Relaxed structures: Ga5Al2As2Sb5

In Ga5Al2As2Sb5, one Sb atom in 10 (site 1 of 5) was replaced by P, Ge or Bi. All runs used one cell of 28 atoms, in which the atoms and the lattice relaxed.

P substituting for Sb (site 1 of 5) in Ga5Al2As2Sb5 (P1), 1 in 10, relaxed in r2SCAN:
28
Lattice="-1.1739 -4.2243 5.8161 1.1738 -4.2248 -5.8165 15.0983 2.1124 0.0266" pbc="T T T"
Ga 1.337 -4.237 -5.677
Ga 5.123 -4.08 -4.952
P 4.855 -2.112 -3.553
Sb 9.038 -2.113 -2.71
Ga 2.526 -6.338 -2.373
Ga 2.702 -2.112 -2.427
Ga 6.516 -2.112 -1.819
Sb 13.445 -2.111 -1.812
As 2.334 -4.231 -1.019
Ga 10.961 -2.112 -0.878
Sb 6.361 -4.221 -0.233
Sb 6.355 -0.004 -0.236
Ga 0.137 -4.213 0.129
Sb 10.732 0 0.647
Sb 10.768 -4.224 0.657
Ga 3.945 -4.367 0.862
As -0.1 -6.338 1.497
As -0.177 -2.112 1.491
Al 8.285 -4.22 1.606
Al 8.264 -0.005 1.605
Sb 3.707 -2.111 2.263
Al 12.719 -4.225 2.485
Al 12.661 0 2.478
Sb 7.996 -2.112 3.127
Sb 12.324 -2.113 4.011
Ga 5.561 -2.112 4.11
As 1.174 -4.219 4.8
Ga 9.869 -2.112 4.963

P substituting for Sb (site 1 of 5) in Ga5Al2As2Sb5 (P1), 1 in 10, relaxed in PBEsol:
28
Lattice="-1.1697 -4.2117 5.7955 1.1696 -4.212 -5.7958 15.0562 2.1061 0.0289" pbc="T T T"
Ga 1.336 -4.224 -5.654
Ga 5.105 -4.065 -4.931
P 4.837 -2.106 -3.541
Sb 9.002 -2.106 -2.697
Ga 2.519 -6.319 -2.361
Ga 2.697 -2.106 -2.412
Ga 6.489 -2.106 -1.813
Sb 13.404 -2.104 -1.8
As 2.328 -4.216 -1.019
Ga 10.924 -2.105 -0.878
Sb 6.337 -4.207 -0.23
Sb 6.331 -0.005 -0.234
Ga 0.137 -4.2 0.131
Sb 10.704 0 0.647
Sb 10.742 -4.211 0.658
Ga 3.929 -4.357 0.862
As -0.088 -6.319 1.489
As -0.169 -2.106 1.483
Al 8.263 -4.208 1.598
Al 8.241 -0.003 1.596
Sb 3.696 -2.105 2.253
Al 12.691 -4.213 2.478
Al 12.629 0.001 2.471
Sb 7.975 -2.106 3.119
Sb 12.294 -2.107 4.002
Ga 5.546 -2.105 4.095
As 1.174 -4.208 4.78
Ga 9.846 -2.106 4.945

Ge substituting for Sb (site 1 of 5) in Ga5Al2As2Sb5 (P1), 1 in 10, relaxed in r2SCAN:
28
Lattice="-1.1785 -4.232 5.8586 1.1666 -4.2039 -5.8406 15.1577 2.1303 0.0369" pbc="T T T"
Ga 1.325 -4.202 -5.692
Ga 5.118 -4.072 -5.006
Ge 4.881 -2.088 -3.562
Sb 9.126 -2.082 -2.671
Ga 2.531 -6.323 -2.364
Ga 2.683 -2.109 -2.445
Ga 6.593 -2.105 -1.832
Sb 13.517 -2.081 -1.787
As 2.32 -4.201 -1.025
Ga 11.044 -2.096 -0.869
Sb 6.387 -4.179 -0.209
Sb 6.395 -0.007 -0.219
Ga 0.147 -4.227 0.156
Sb 10.782 -4.197 0.69
Sb 10.78 0.019 0.677
Ga 3.944 -4.357 0.843
As -0.154 -6.328 1.527
As -0.17 -2.11 1.505
Al 8.294 -4.22 1.633
Al 8.296 0.013 1.625
Sb 3.724 -2.106 2.261
Al 12.735 -4.21 2.51
Al 12.724 0.01 2.5
Sb 8.007 -2.098 3.168
Ga 5.55 -2.113 4.147
Sb 12.358 -2.098 4.063
As 1.152 -4.234 4.826
Ga 9.896 -2.107 4.991

Ge substituting for Sb (site 1 of 5) in Ga5Al2As2Sb5 (P1), 1 in 10, relaxed in PBEsol:
28
Lattice="-1.1734 -4.2183 5.8389 1.161 -4.1906 -5.8213 15.1146 2.1243 0.042" pbc="T T T"
Ga 1.322 -4.188 -5.671
Ga 5.099 -4.059 -4.99
Ge 4.863 -2.082 -3.552
Sb 9.097 -2.075 -2.652
Ga 2.524 -6.303 -2.355
Ga 2.672 -2.101 -2.433
Ga 6.572 -2.097 -1.826
Sb 13.48 -2.074 -1.771
As 2.314 -4.186 -1.027
Ga 11.012 -2.088 -0.862
Sb 6.364 -4.163 -0.206
Sb 6.373 -0.011 -0.217
Ga 0.148 -4.213 0.158
Sb 10.752 -4.184 0.693
Sb 10.751 0.02 0.681
Ga 3.929 -4.342 0.839
As -0.146 -6.308 1.52
As -0.161 -2.103 1.497
Al 8.269 -4.207 1.629
Al 8.272 0.016 1.622
Sb 3.714 -2.099 2.249
Al 12.7 -4.196 2.506
Al 12.692 0.011 2.497
Sb 7.982 -2.09 3.162
Ga 5.533 -2.106 4.136
Sb 12.327 -2.091 4.059
As 1.152 -4.224 4.804
Ga 9.868 -2.099 4.977

Bi substituting for Sb (site 1 of 5) in Ga5Al2As2Sb5 (P1), 1 in 10, relaxed in r2SCAN:
28
Lattice="-1.187 -4.2693 5.8861 1.187 -4.2698 -5.8864 15.2438 2.1346 0.0221" pbc="T T T"
Ga 1.293 -4.267 -5.734
Bi 4.929 -2.135 -3.595
Sb 9.298 -2.135 -2.717
Ga 2.525 -6.404 -2.431
Ga 2.473 -2.135 -2.415
Sb 13.61 -2.135 -1.83
Ga 6.869 -2.134 -1.702
As 2.282 -4.269 -1.055
Ga 11.157 -2.135 -0.846
Sb 6.489 -4.272 -0.229
Sb 6.491 0.002 -0.228
Ga 0.114 -4.272 0.156
Sb 10.844 -4.269 0.656
Ga 4.006 -4.233 0.712
Ga 4.004 -0.037 0.711
Sb 10.853 0 0.659
As -0.227 -6.404 1.5
As -0.206 -2.135 1.504
Al 8.375 -4.271 1.654
Al 8.38 0.001 1.655
Sb 3.736 -2.135 2.285
Al 12.758 -4.27 2.518
Al 12.774 0 2.521
Sb 8.073 -2.135 3.163
Ga 5.619 -2.134 4.148
Sb 12.407 -2.135 4.054
As 1.09 -4.27 4.831
Ga 9.945 -2.134 5.033

Bi substituting for Sb (site 1 of 5) in Ga5Al2As2Sb5 (P1), 1 in 10, relaxed in PBEsol:
28
Lattice="-1.1852 -4.2538 5.8785 1.1852 -4.2547 -5.8791 15.2116 2.127 0.0203" pbc="T T T"
Ga 1.29 -4.252 -5.717
Bi 4.911 -2.127 -3.586
Sb 9.283 -2.128 -2.712
Ga 2.514 -6.381 -2.421
Ga 2.458 -2.128 -2.405
Sb 13.589 -2.128 -1.825
Ga 6.857 -2.126 -1.711
As 2.272 -4.255 -1.055
Ga 11.141 -2.126 -0.85
Sb 6.471 -4.257 -0.229
Sb 6.472 0.002 -0.227
Ga 0.114 -4.257 0.166
Sb 10.823 -4.254 0.652
Ga 3.994 -4.217 0.704
Ga 3.991 -0.037 0.705
Sb 10.834 0 0.656
As -0.223 -6.381 1.496
As -0.2 -2.127 1.501
Al 8.359 -4.255 1.642
Al 8.365 0.001 1.643
Sb 3.722 -2.128 2.285
Al 12.732 -4.254 2.513
Al 12.75 0 2.516
Sb 8.057 -2.128 3.161
Ga 5.607 -2.127 4.133
Sb 12.385 -2.127 4.052
As 1.082 -4.254 4.823
Ga 9.929 -2.126 5.021
